Computed properties of Ba3Sr3Pb2SbGe3 (C2)

Ba3Sr3Pb2SbGe3 was modelled from BaSrSnGe (Amm2) by replacing 66.7% of the Sn by Pb in an ordered pattern, then replacing Sn by Sb.

We optimised the atoms and lattice with plane-wave r2SCAN in our DFT code, keeping the symmetry. For comparison we relaxed it with the hybrid HSE06 (our DFT code) and PBEsol (our DFT code).

Computing times, on virtual CPUs of a shared AMD EPYC server
Method | k-points | One run
r2SCAN (our DFT code) | 5×5×5 | 2.5 min on 2 CPUs
PBEsol (our DFT code) | 5×5×5 | 2.4 min on 1 CPU
r2SCAN+SOC (our DFT code) | 5×5×5 | 82 s on 8 CPUs
HSE06 (our DFT code) | 5×5×5 | 98 s on 12 CPUs
HSE12s+SOC (our DFT code) | 5×5×5 | 15 min on 16 CPUs
One run is the wall time to compute the 12-atom cell from scratch, at fixed geometry with those k-points, plus any analysis of its bands, orbitals and charges, which differs between methods.

HSE06 tends to make a metal's bands too wide and its moments too large, so a GGA is often nearer to measurement. The density of states is a broadened average over interpolated bands, and can be 20% or more from the value at the Fermi level itself.

The crystal is monoclinic (C2). Its primitive cell in POSCAR format:
Ba3Sr3Pb2SbGe3
1.0
4.4927 5.0657 0
4.4909 -2.5312 -6.1319
-4.4909 2.5312 -6.1319
Ge Sr Pb Sb Ba
3 3 2 1 3
Direct
0.1669 0.7311 0.4004
0.4998 0.067 0.0644
0.8333 0.3941 0.7275
0.1726 0.4328 0.1042
0.4941 0.7708 0.7662
0.8333 0.1066 0.44
0.995 0.7126 0.7145
0.6716 0.3812 0.0459
0.3333 0.0456 0.3789
0.0031 0.9989 0.0042
0.3333 0.3333 0.6666
0.6636 0.6708 0.3322

Property | Method and value
Formation energy (eV/atom) | r2SCAN gives −0.740, HSE06 gives −0.668, PBEsol gives −0.645
Volume per atom (Å³) | r2SCAN gives 34.87, HSE06 gives 34.86, PBEsol gives 33.42
Bulk modulus (GPa) | r2SCAN gives 32, PBEsol gives 33
Density of states within 0.4 eV of E_F (states/eV per atom) | r2SCAN gives 0.49, HSE06 gives 0.43, PBEsol gives 0.54

It has no band gap in r2SCAN. It has none in HSE06 or HSE12s+SOC either. GAM in the program VASP disagrees on the formation energy, giving −0.258 eV/atom.

At 0 K, PBEsol finds no imaginary vibration at the zone centre.